C6Br4F8N2O6 (P-1)

C6Br4F8N2O6 was modelled from C6H4F8N2O6 (P-1) by replacing H by Br.

How was it computed?
r2SCAN+D3(BJ): meta-GGA DFT (our DFT code), gave the structure
HSE06+D3(BJ): hybrid DFT (our DFT code), relaxed for itself

Computing times, on virtual CPUs of a shared AMD EPYC server
Method | k-points | One run
r2SCAN+D3(BJ) (our DFT code) | 4×3×2 | 79 s on 1 CPU
r2SCAN+D3(BJ) (VASP) | 4×3×2 | not given
r2SCAN (our DFT code) | 4×3×2 | 36 s on 1 CPU
PBE0-1/3+SOC (our DFT code) | 2×2×1 | 2.8 min on 2 CPUs
HSE06+D3(BJ) (our DFT code) | 3×3×2 | 84 s on 2 CPUs
One run is the wall time to compute the 26-atom cell from scratch, at fixed geometry with those k-points, plus any analysis of its bands, orbitals and charges, which differs between methods. Semilocal runs correct the energies, forces and stresses of HSE06+D3(BJ) (our DFT code) for a coarse k-mesh, and a single run's time leaves them out.

An atom moved by 1.8 Å as the cell relaxed, so its bonds may not be those that it was built with. The cell's proportions changed by 46% as it relaxed. The formation energy's elemental references include the Br2 molecule and diamond-cubic C. HSE06+D3(BJ) (our DFT code): In tests on layered crystals, this functional made a layer's own lattice about 1% too small, and put the layers about 3% too close. The HSE06+D3(BJ) k-mesh is coarse, which can put its gap about 0.05 eV off.

Where are the atoms?
Triclinic, P-1 (No. 2), with a = 6.094 Å, b = 7.943 Å, c = 9.926 Å, α = 106.6°, β = 97.3°, γ = 107.3°
Br 2i (0.471, 0.026, 0.697), 2i (0.809, 0.157, 0.094)
C 2i (0.007, 0.244, 0.396), 2i (0.840, 0.072, 0.261), 2i (0.098, 0.599, 0.537)
N 2i (0.169, 0.252, 0.875)
O 2i (0.655, 0.726, 0.047), 2i (0.045, 0.052, 0.754), 2i (0.053, 0.345, 0.862)
F 2i (0.061, 0.179, 0.503), 2i (0.205, 0.647, 0.436), 2i (0.256, 0.585, 0.636), 2i (0.209, 0.318, 0.359)

What does the calculation predict?
Band gap (eV): r2SCAN+D3(BJ) gives 3.29, HSE06+D3(BJ) gives 4.83
Formation energy (eV/atom): r2SCAN+D3(BJ) gives −0.783, HSE06+D3(BJ) gives −0.741
Volume per atom (Å³): r2SCAN+D3(BJ) gives 16.45, HSE06+D3(BJ) gives 16.89

In r2SCAN+D3(BJ) the gap is indirect; the valence edge is mainly Br p; the conduction edge is mainly O p and N p. rVV10 in our DFT code disagrees on the band gap, giving 1.94 eV. The machine-learned potential SevenNet-l3i5+D3(BJ) has no result, as it relaxes the crystal to another structure.

What is known of its stability?
At 0 K, rVV10 in our DFT code finds no imaginary vibration at the zone centre.